Trigonal VTi5ZrN7 from first principles

VTi5ZrN7 was built from CrTi5HfN7 (R3m; itself made from TiN by substitution) by replacing Hf by Zr, then replacing Cr by V.

We optimised the atoms and lattice with plane-wave PBEsol in our DFT code, keeping the symmetry. For comparison we relaxed it with the machine-learned potential SevenNet-l3i5.

Computing times, on virtual CPUs of a shared AMD EPYC server
Method | k-points | One run
PBEsol (our DFT code) | 12×12×12 | 97 s on 2 CPUs
r2SCAN (VASP) | 12×12×12 | not given
r2SCAN-L (VASP) | 12×12×12 | not given
HSE06 (our DFT code) | 7×7×7 | 60 s on 8 CPUs
SevenNet-l3i5 | n/a | under 1 s on 1 CPU
One run is the wall time to compute the 14-atom cell from scratch, at fixed geometry with those k-points, plus any analysis of its bands, orbitals and charges, which differs between methods.

The density of states is a broadened average over interpolated bands, and can be 20% or more from the value at the Fermi level itself.

Trigonal, R3m (No. 160, hexagonal axes), with a = 2.998 Å, c = 51.333 Å
N 3a (0, 0, 0.6433), 3a (0, 0, 0.9296), 3a (0, 0, 0.2160), 3a (0, 0, 0.5025), 3a (0, 0, 0.7812), 3a (0, 0, 0.0702), 3a (0, 0, 0.3570)
Ti 3a (0, 0, 0.9999), 3a (0, 0, 0.2865), 3a (0, 0, 0.5727), 3a (0, 0, 0.8590), 3a (0, 0, 0.7140)
V 3a (0, 0, 0.4261)
Zr 3a (0, 0, 0.1419)

Property | Method and value
Formation energy (eV/atom) | PBEsol gives −1.790, SevenNet-l3i5 gives −1.632
Volume per atom (Å³) | PBEsol gives 9.52, SevenNet-l3i5 gives 9.81
Bulk modulus (GPa) | SevenNet-l3i5 gives 286
Density of states within 0.4 eV of E_F (states/eV per atom) | PBEsol gives 0.45

It has no band gap in PBEsol, and the states at the Fermi level are mainly Ti d and V d.

At 0 K, SevenNet-l3i5 finds no imaginary vibration in a supercell of 56 atoms.